Relaxed structures: Gd2O3

In Gd2O3, one O atom in 18 (site 3 of 5) was replaced by H or As. All runs used one cell of 30 atoms, in which the atoms and the lattice relaxed.

H substituting for O (site 3 of 5) in Gd2O3 (C2/m), 1 in 18, spin-polarized, relaxed in PBEsol:
30
Lattice="0.001 -7.116 -0.005 6.9714 -1.78 -0.0131 -1.5242 3.5643 8.5738" pbc="T T T"
O 0.108 -7.102 0.029
O 4.535 -3.533 0.184
O 4.451 -7.151 0.254
Gd 2.343 -7.133 1.091
Gd 2.485 -3.546 1.194
Gd 6.346 -7.102 1.443
Gd 6.085 -3.554 1.776
O 1.47 -5.343 2.422
O 1.357 -1.776 2.47
O 6.021 -5.471 2.916
O 6.071 -1.638 2.94
O 3.835 -3.517 3.05
H 3.458 -0.031 3.245
Gd 1.031 -3.56 4.204
Gd 1.091 0.006 4.215
Gd 4.341 -5.268 4.412
Gd 4.438 -1.811 4.425
O 2.016 -5.301 5.258
O 1.641 -1.808 5.508
O -0.664 -3.667 5.647
O -0.596 0.121 5.657
O 4.001 -0.051 6.048
O 4.138 -3.519 6.081
Gd -0.622 -1.774 6.819
Gd -0.939 1.772 7.113
Gd 2.957 1.794 7.349
Gd 3 -1.791 7.398
O 0.945 1.757 8.283
O 0.967 -1.75 8.356
O 5.409 -1.785 8.548

As substituting for O (site 3 of 5) in Gd2O3 (C2/m), 1 in 18, spin-polarized, relaxed in PBEsol (doubtful: the cells may differ in a second way, such as a distortion that only some of them made, so their differences needn't come from the stated change):
30
Lattice="0.0545 -7.2005 -0.6099 7.1017 -1.8535 -0.1894 -1.604 4.3403 9.116" pbc="T T T"
O 4.732 -7.739 -0.485
O 4.844 -4.057 -0.058
Gd 2.414 -0.581 0.839
Gd 2.793 -4.157 0.917
Gd 6.202 -6.454 1.147
Gd 6.1 -2.867 1.526
As 3.604 -6.459 2.335
O 1.114 -4.653 2.294
O 6.147 -4.792 2.649
O 1.089 -1.11 2.585
O 3.794 -3.034 2.868
O 6.093 -1.156 2.92
Gd 1.127 -2.997 3.998
Gd 4.547 -4.775 4.245
Gd 1.023 0.599 4.329
Gd 4.405 -1.428 4.413
O 1.917 -4.906 5.083
O 2.109 -1.297 5.285
O -0.541 -3.046 5.542
O -0.658 0.462 5.787
O 4.183 -3.217 5.936
O 4.173 0.508 6.305
Gd -0.841 -1.388 7.113
Gd -0.849 2.168 7.309
Gd 3.09 -1.402 7.381
Gd 2.977 2.149 7.65
O 5.412 -1.562 8.258
O 1.028 -1.406 8.368
O 0.965 1.96 8.671
O -1.343 3.874 8.961
